Relaxed structures: SrLaCuO4

The Sr and La atoms of SrLaCuO4 were arranged in different patterns on the sites that they share. All patterns used one cell of 14 atoms with 4 of these sites, and the atoms and the lattice relaxed.

SrLaCuO4 (Fmm2), relaxed in r2SCAN (VASP):
{"group": "Fmm2", "cell": {"a": 5.426, "b": 5.43, "c": 12.483}, "sites": [["Cu", "4a", 0, 0, 0.9976], ["La", "4a", 0, 0, 0.6398], ["O", "4a", 0, 0, 0.1636], ["O", "4a", 0, 0, 0.8284], ["O", "8b", 0.25, 0.25, 0.005], ["Sr", "4a", 0, 0, 0.3607]]}

SrLaCuO4 (Fmm2), relaxed in PBEsol (VASP):
{"group": "Fmm2", "cell": {"a": 5.406, "b": 5.411, "c": 12.347}, "sites": [["Cu", "4a", 0, 0, 0.9976], ["La", "4a", 0, 0, 0.6395], ["O", "4a", 0, 0, 0.1637], ["O", "4a", 0, 0, 0.8283], ["O", "8b", 0.25, 0.25, 0.0052], ["Sr", "4a", 0, 0, 0.3606]]}

SrLaCuO4 (Cmcm), relaxed in r2SCAN (VASP):
{"group": "Cmcm", "cell": {"a": 5.403, "b": 12.548, "c": 5.421}, "sites": [["Cu", "4c", 0, 0.2488, 0.75], ["La", "4c", 0, 0.3863, 0.25], ["O", "4c", 0, 0.0879, 0.75], ["O", "4c", 0, 0.4236, 0.75], ["O", "8d", 0.25, 0.25, 0], ["Sr", "4c", 0, 0.1075, 0.25]]}

SrLaCuO4 (Cmcm), relaxed in PBEsol (VASP):
{"group": "Cmcm", "cell": {"a": 5.384, "b": 12.387, "c": 5.408}, "sites": [["Cu", "4c", 0, 0.2495, 0.75], ["La", "4c", 0, 0.3858, 0.25], ["O", "4c", 0, 0.0879, 0.75], ["O", "4c", 0, 0.4233, 0.75], ["O", "8d", 0.25, 0.25, 0], ["Sr", "4c", 0, 0.1073, 0.25]]}

SrLaCuO4 (Cmmm), relaxed in r2SCAN (VASP):
{"group": "Cmmm", "cell": {"a": 5.419, "b": 12.599, "c": 5.405}, "sites": [["Cu", "2a", 0, 0, 0], ["Cu", "2c", 0, 0.5, 0.5], ["La", "4i", 0, 0.3609, 0], ["O", "4i", 0, 0.1751, 0], ["O", "4j", 0, 0.34, 0.5], ["O", "8o", 0.2461, 0.5, 0.2417], ["Sr", "4j", 0, 0.1394, 0.5]]}

SrLaCuO4 (Cmmm), relaxed in PBEsol (VASP):
{"group": "Cmmm", "cell": {"a": 5.405, "b": 12.436, "c": 5.388}, "sites": [["Cu", "2a", 0, 0, 0], ["Cu", "2c", 0, 0.5, 0.5], ["La", "4i", 0, 0.3612, 0], ["O", "4i", 0, 0.1738, 0], ["O", "4j", 0, 0.3389, 0.5], ["O", "8o", 0.245, 0.5, 0.2412], ["Sr", "4j", 0, 0.1394, 0.5]]}
